Relaxed structures: InSbGeTe4

In InSbGeTe4, every Te atom was replaced by S or Se. Each began in the structure of InSbGeTe4, and the atoms and the lattice relaxed within its symmetry.

InSbGeTe4 (R3m), relaxed in vdW-DF2 (SIESTA):
{"group": "R3m", "cell": {"a": 4.527, "c": 42.746}, "sites": [["Ge", "3a", 0, 0, 0.0005], ["In", "3a", 0, 0, 0.4253], ["Sb", "3a", 0, 0, 0.5753], ["Te", "3a", 0, 0, 0.1283], ["Te", "3a", 0, 0, 0.2929], ["Te", "3a", 0, 0, 0.7097], ["Te", "3a", 0, 0, 0.868]]}

InSbGeS4 (R3m), relaxed in r2SCAN+rVV10 (our DFT code):
{"group": "R3m", "cell": {"a": 3.837, "c": 36.561}, "sites": [["Ge", "3a", 0, 0, 0.999], ["In", "3a", 0, 0, 0.5755], ["S", "3a", 0, 0, 0.13], ["S", "3a", 0, 0, 0.2896], ["S", "3a", 0, 0, 0.7062], ["S", "3a", 0, 0, 0.8754], ["Sb", "3a", 0, 0, 0.4243]]}

InSbGeS4 (R3m), relaxed in rVV10 (our DFT code):
{"group": "R3m", "cell": {"a": 3.916, "c": 36.69}, "sites": [["Ge", "3a", 0, 0, 0.001], ["In", "3a", 0, 0, 0.4262], ["S", "3a", 0, 0, 0.1268], ["S", "3a", 0, 0, 0.2928], ["S", "3a", 0, 0, 0.7114], ["S", "3a", 0, 0, 0.8679], ["Sb", "3a", 0, 0, 0.5739]]}

InSbGeSe4 (R3m), relaxed in r2SCAN+rVV10 (our DFT code):
{"group": "R3m", "cell": {"a": 3.987, "c": 38.134}, "sites": [["Ge", "3a", 0, 0, 0.0007], ["In", "3a", 0, 0, 0.4242], ["Sb", "3a", 0, 0, 0.5759], ["Se", "3a", 0, 0, 0.1261], ["Se", "3a", 0, 0, 0.2938], ["Se", "3a", 0, 0, 0.7103], ["Se", "3a", 0, 0, 0.8689]]}

InSbGeSe4 (R3m), relaxed in rVV10 (our DFT code):
{"group": "R3m", "cell": {"a": 4.082, "c": 38.202}, "sites": [["Ge", "3a", 0, 0, 0.9993], ["In", "3a", 0, 0, 0.5738], ["Sb", "3a", 0, 0, 0.4262], ["Se", "3a", 0, 0, 0.1337], ["Se", "3a", 0, 0, 0.2885], ["Se", "3a", 0, 0, 0.7072], ["Se", "3a", 0, 0, 0.8712]]}

InSbGeSe4 (R3m), relaxed in vdW-DF2 (SIESTA):
{"group": "R3m", "cell": {"a": 4.231, "c": 39.868}, "sites": [["Ge", "3a", 0, 0, 0.0008], ["In", "3a", 0, 0, 0.4261], ["Sb", "3a", 0, 0, 0.5742], ["Se", "3a", 0, 0, 0.1273], ["Se", "3a", 0, 0, 0.2927], ["Se", "3a", 0, 0, 0.7111], ["Se", "3a", 0, 0, 0.8678]]}
